Relaxed structures: HfNCl

In HfNCl, every Cl atom was replaced by Br or I. Each began in the structure of HfNCl, and the atoms and the lattice relaxed within its symmetry.

HfNCl (R-3m), relaxed in r2SCAN+rVV10 (VASP):
{"group": "R-3m", "cell": {"a": 3.557, "c": 27.565}, "sites": [["Cl", "6c", 0, 0, 0.3877], ["Hf", "6c", 0, 0, 0.1196], ["N", "6c", 0, 0, 0.1976]]}

HfNCl (R-3m), relaxed in optB88-vdW (SIESTA):
{"group": "R-3m", "cell": {"a": 3.589, "c": 27.727}, "sites": [["Cl", "6c", 0, 0, 0.3872], ["Hf", "6c", 0, 0, 0.1193], ["N", "6c", 0, 0, 0.1977]]}

HfNBr (R-3m), relaxed in PBE+D3(BJ) (VASP):
{"group": "R-3m", "cell": {"a": 3.599, "c": 29.204}, "sites": [["Br", "6c", 0, 0, 0.3882], ["Hf", "6c", 0, 0, 0.1225], ["N", "6c", 0, 0, 0.1962]]}

HfNBr (R-3m), relaxed in r2SCAN+rVV10 (VASP):
{"group": "R-3m", "cell": {"a": 3.596, "c": 29.28}, "sites": [["Br", "6c", 0, 0, 0.3887], ["Hf", "6c", 0, 0, 0.1227], ["N", "6c", 0, 0, 0.196]]}

HfNI (R-3m), relaxed in PBE+D3(BJ) (VASP):
{"group": "R-3m", "cell": {"a": 3.674, "c": 31.202}, "sites": [["Hf", "6c", 0, 0, 0.1261], ["I", "6c", 0, 0, 0.3891], ["N", "6c", 0, 0, 0.1946]]}

HfNI (R-3m), relaxed in r2SCAN+rVV10 (VASP):
{"group": "R-3m", "cell": {"a": 3.682, "c": 31.519}, "sites": [["Hf", "6c", 0, 0, 0.1267], ["I", "6c", 0, 0, 0.3904], ["N", "6c", 0, 0, 0.1941]]}

HfNI (R-3m), relaxed in optB88-vdW (SIESTA):
{"group": "R-3m", "cell": {"a": 3.717, "c": 31.816}, "sites": [["Hf", "6c", 0, 0, 0.1267], ["I", "6c", 0, 0, 0.3904], ["N", "6c", 0, 0, 0.1942]]}

HfNBr (R-3m), held on the lattice of HfNCl, relaxed in PBE+D3(BJ) (VASP):
{"group": "R-3m", "cell": {"a": 3.564, "c": 27.558}, "sites": [["Br", "6c", 0, 0, 0.383], ["Hf", "6c", 0, 0, 0.12], ["N", "6c", 0, 0, 0.1978]]}

HfNBr (R-3m), held on the lattice of HfNCl, relaxed in r2SCAN+rVV10 (VASP):
{"group": "R-3m", "cell": {"a": 3.557, "c": 27.569}, "sites": [["Br", "6c", 0, 0, 0.3833], ["Hf", "6c", 0, 0, 0.1201], ["N", "6c", 0, 0, 0.1976]]}
